Relaxed structures: KBr

In KBr, one K atom in 16 was replaced by Na or Ca. All runs used one cell of 32 atoms, in which the atoms and the lattice relaxed.

KBr (Fm-3m), relaxed in OFR2 (VASP):
{"group": "Fm-3m", "cell": {"a": 6.503}, "sites": [["Br", "4b", 0, 0, 0.5], ["K", "4a", 0, 0, 0]]}

KBr (Fm-3m), relaxed in HSE12 (VASP):
{"group": "Fm-3m", "cell": {"a": 6.651}, "sites": [["Br", "4b", 0, 0, 0.5], ["K", "4a", 0, 0, 0]]}

Na substituting for K in KBr (Fm-3m), 1 in 16, relaxed in HSE06 (VASP):
{"group": "Im-3m", "cell": {"a": 13.266}, "sites": [["Br", "8c", 0.25, 0.25, 0.25], ["Br", "12d", 0, 0.25, 0.5], ["Br", "12e", 0, 0, 0.2395], ["K", "6b", 0, 0, 0.5], ["K", "24h", 0, 0.2485, 0.2485], ["Na", "2a", 0, 0, 0]]}

Na substituting for K in KBr (Fm-3m), 1 in 16, relaxed in PBEsol (VASP):
{"group": "Im-3m", "cell": {"a": 13.043}, "sites": [["Br", "8c", 0.25, 0.25, 0.25], ["Br", "12d", 0, 0.25, 0.5], ["Br", "12e", 0, 0, 0.2397], ["K", "6b", 0, 0, 0.5], ["K", "24h", 0, 0.2487, 0.2487], ["Na", "2a", 0, 0, 0]]}

Na substituting for K in KBr (Fm-3m), 1 in 16, relaxed in r2SCAN (VASP):
{"group": "Im-3m", "cell": {"a": 13.144}, "sites": [["Br", "8c", 0.25, 0.25, 0.25], ["Br", "12d", 0, 0.25, 0.5], ["Br", "12e", 0, 0, 0.2393], ["K", "6b", 0, 0, 0.5], ["K", "24h", 0, 0.2486, 0.2486], ["Na", "2a", 0, 0, 0]]}

Na substituting for K in KBr (Fm-3m), 1 in 16, relaxed in OFR2 (VASP):
{"group": "Im-3m", "cell": {"a": 12.94}, "sites": [["Br", "8c", 0.25, 0.25, 0.25], ["Br", "12d", 0, 0.25, 0.5], ["Br", "12e", 0, 0, 0.2395], ["K", "6b", 0, 0, 0.5], ["K", "24h", 0, 0.2487, 0.2487], ["Na", "2a", 0, 0, 0]]}

Na substituting for K in KBr (Fm-3m), 1 in 16, relaxed in LAK (VASP):
{"group": "Im-3m", "cell": {"a": 13.052}, "sites": [["Br", "8c", 0.25, 0.25, 0.25], ["Br", "12d", 0, 0.25, 0.5], ["Br", "12e", 0, 0, 0.2398], ["K", "6b", 0, 0, 0.5], ["K", "24h", 0, 0.2488, 0.2488], ["Na", "2a", 0, 0, 0]]}

Na substituting for K in KBr (Fm-3m), 1 in 16, relaxed in HSE12 (VASP):
{"group": "Im-3m", "cell": {"a": 13.225}, "sites": [["Br", "8c", 0.25, 0.25, 0.25], ["Br", "12d", 0, 0.25, 0.5], ["Br", "12e", 0, 0, 0.2395], ["K", "6b", 0, 0, 0.5], ["K", "24h", 0, 0.2485, 0.2485], ["Na", "2a", 0, 0, 0]]}
